Computed properties of Al3Y3AgCuZn (P-6)

This crystal was modelled from Mg3Y3AgCuZn (P-6) by replacing Mg by Al.

r2SCAN: meta-GGA DFT (VASP), gave the structure
PBEsol: plane-wave DFT (GPAW), relaxed for itself
PET-OMat-S: machine-learned potential, relaxed for itself

Computing times, on virtual CPUs of a shared Intel Xeon server
Method | k-points | One run
r2SCAN (VASP) | 5×5×7 | not given
r2SCAN (GPAW) | 5×5×7 | 4.6 min on 8 CPUs
PBEsol (GPAW) | 5×5×7 | 2.1 min on 2 CPUs
mBEEF (VASP) | 5×5×7 | not given
PET-OMat-S | n/a | under 1 s on 1 CPU
One run is the wall time to compute the 9-atom cell from scratch, at fixed geometry with those k-points, plus any analysis of its bands, orbitals and charges, which differs between methods.

The density of states is a broadened average over interpolated bands, and can be 20% or more from the value at the Fermi level itself.

Formation energy (eV/atom): r2SCAN gives −0.514, PBEsol gives −0.491, PET-OMat-S gives −0.463
Volume per atom (Å³): r2SCAN gives 20.12, PBEsol gives 19.62, PET-OMat-S gives 20.33
Bulk modulus (GPa): PET-OMat-S gives 76
Density of states at E_F (states/eV per atom): r2SCAN gives 0.48, PBEsol gives 0.54

It has no band gap in r2SCAN.

At 0 K, PET-OMat-S finds no imaginary vibration in a supercell of 18 atoms.

The crystal is hexagonal (P-6). Its primitive cell in fractional coordinates:
a, b, c = 7.131, 7.131, 4.113 Å; α, β, γ = 90°, 90°, 120°
Al 0.7714 0.7709 0.5
Al 0.2291 0.0005 0.5
Al 0.9995 0.2286 0.5
Cu 0 0 0
Zn 0.6667 0.3333 0.5
Y 0.996 0.5914 0
Y 0.4086 0.4046 0
Y 0.5954 0.004 0
Ag 0.3333 0.6667 0.5